Relaxed structures: Zr3NbCN3

In Zr3NbCN3, every Nb atom was replaced by Mo, Hf or Ta. Each began in the structure of Zr3NbCN3, and the atoms and the lattice relaxed within its symmetry.

Zr3NbCN3 (Amm2), relaxed in r2SCAN+SOC (our DFT code):
{"group": "Amm2", "cell": {"a": 3.233, "b": 6.468, "c": 9.146}, "sites": [["C", "2a", 0, 0, 0.002], ["N", "2a", 0, 0, 0.4993], ["N", "4e", 0.5, 0.2481, 0.2498], ["Nb", "2a", 0, 0, 0.2405], ["Zr", "2a", 0, 0, 0.7563], ["Zr", "4e", 0.5, 0.2492, 0.0011]]}

Zr3NbCN3 (Amm2), relaxed in LDA (SIESTA):
{"group": "Amm2", "cell": {"a": 3.197, "b": 6.39, "c": 9.034}, "sites": [["C", "2a", 0, 0, 0.0026], ["N", "2a", 0, 0, 0.4983], ["N", "4e", 0.5, 0.2467, 0.2499], ["Nb", "2a", 0, 0, 0.243], ["Zr", "2a", 0, 0, 0.7547], ["Zr", "4e", 0.5, 0.2498, 0.0008]]}

Zr3MoCN3 (Amm2), unstable to distortion according to a learned potential, relaxed in PBEsol (our DFT code):
{"group": "Amm2", "cell": {"a": 3.204, "b": 6.355, "c": 9.031}, "sites": [["C", "2a", 0, 0, 0.0007], ["Mo", "2a", 0, 0, 0.2372], ["N", "2a", 0, 0, 0.5003], ["N", "4e", 0.5, 0.2468, 0.25], ["Zr", "2a", 0, 0, 0.7575], ["Zr", "4e", 0.5, 0.2499, 0.5022]]}

Zr3MoCN3 (Amm2), unstable to distortion according to a learned potential, relaxed in r2SCAN+SOC (our DFT code):
{"group": "Amm2", "cell": {"a": 3.222, "b": 6.408, "c": 9.139}, "sites": [["C", "2a", 0, 0, 0.9979], ["Mo", "2a", 0, 0, 0.2337], ["N", "2a", 0, 0, 0.5022], ["N", "4e", 0.5, 0.2492, 0.2501], ["Zr", "2a", 0, 0, 0.759], ["Zr", "4e", 0.5, 0.249, 0.0036]]}

Zr3HfCN3 (Amm2), relaxed in r2SCAN (our DFT code):
{"group": "Amm2", "cell": {"a": 3.254, "b": 6.518, "c": 9.201}, "sites": [["C", "2a", 0, 0, 0.002], ["Hf", "2a", 0, 0, 0.2476], ["N", "2a", 0, 0, 0.497], ["N", "4e", 0.5, 0.2439, 0.2505], ["Zr", "2a", 0, 0, 0.7525], ["Zr", "4e", 0.5, 0.2472, 0.9999]]}

Zr3HfCN3 (Amm2), relaxed in r2SCAN+SOC (our DFT code):
{"group": "Amm2", "cell": {"a": 3.253, "b": 6.517, "c": 9.199}, "sites": [["C", "2a", 0, 0, 0.0021], ["Hf", "2a", 0, 0, 0.2476], ["N", "2a", 0, 0, 0.4969], ["N", "4e", 0.5, 0.2438, 0.2506], ["Zr", "2a", 0, 0, 0.7525], ["Zr", "4e", 0.5, 0.2472, 0.9999]]}

Zr3HfCN3 (Amm2), relaxed in LDA (SIESTA):
{"group": "Amm2", "cell": {"a": 3.214, "b": 6.436, "c": 9.092}, "sites": [["C", "2a", 0, 0, 0.0018], ["Hf", "2a", 0, 0, 0.2483], ["N", "2a", 0, 0, 0.4969], ["N", "4e", 0.5, 0.2441, 0.2506], ["Zr", "2a", 0, 0, 0.7517], ["Zr", "4e", 0.5, 0.2483, 0.0001]]}

Zr3TaCN3 (Amm2), relaxed in PBEsol (our DFT code):
{"group": "Amm2", "cell": {"a": 3.204, "b": 6.412, "c": 9.061}, "sites": [["C", "2a", 0, 0, 0.0046], ["N", "2a", 0, 0, 0.4948], ["N", "4e", 0.5, 0.2404, 0.2506], ["Ta", "2a", 0, 0, 0.2428], ["Zr", "2a", 0, 0, 0.7549], ["Zr", "4e", 0.5, 0.2492, 0.0008]]}

Zr3TaCN3 (Amm2), relaxed in r2SCAN+SOC (our DFT code):
{"group": "Amm2", "cell": {"a": 3.224, "b": 6.463, "c": 9.128}, "sites": [["C", "2a", 0, 0, 0.0047], ["N", "2a", 0, 0, 0.495], ["N", "4e", 0.5, 0.2397, 0.2506], ["Ta", "2a", 0, 0, 0.2404], ["Zr", "2a", 0, 0, 0.7567], ["Zr", "4e", 0.5, 0.2485, 0.001]]}

Zr3HfCN3 (Amm2), held on the lattice of Zr3NbCN3, relaxed in r2SCAN (our DFT code):
{"group": "Amm2", "cell": {"a": 3.232, "b": 6.468, "c": 9.147}, "sites": [["C", "2a", 0, 0, 0.0019], ["Hf", "2a", 0, 0, 0.2477], ["N", "2a", 0, 0, 0.4971], ["N", "4e", 0.5, 0.2442, 0.2505], ["Zr", "2a", 0, 0, 0.7523], ["Zr", "4e", 0.5, 0.2476, 0]]}

Zr3HfCN3 (Amm2), held on the lattice of Zr3NbCN3, relaxed in PBEsol (our DFT code):
{"group": "Amm2", "cell": {"a": 3.209, "b": 6.416, "c": 9.07}, "sites": [["C", "2a", 0, 0, 0.0015], ["Hf", "2a", 0, 0, 0.2484], ["N", "2a", 0, 0, 0.4975], ["N", "4e", 0.5, 0.2454, 0.2505], ["Zr", "2a", 0, 0, 0.7515], ["Zr", "4e", 0.5, 0.2485, 0]]}

Zr3HfCN3 (Amm2), held on the lattice of Zr3NbCN3, relaxed in r2SCAN+SOC (our DFT code):
{"group": "Amm2", "cell": {"a": 3.233, "b": 6.468, "c": 9.145}, "sites": [["C", "2a", 0, 0, 0.002], ["Hf", "2a", 0, 0, 0.2478], ["N", "2a", 0, 0, 0.497], ["N", "4e", 0.5, 0.2441, 0.2505], ["Zr", "2a", 0, 0, 0.7523], ["Zr", "4e", 0.5, 0.2476, 0]]}
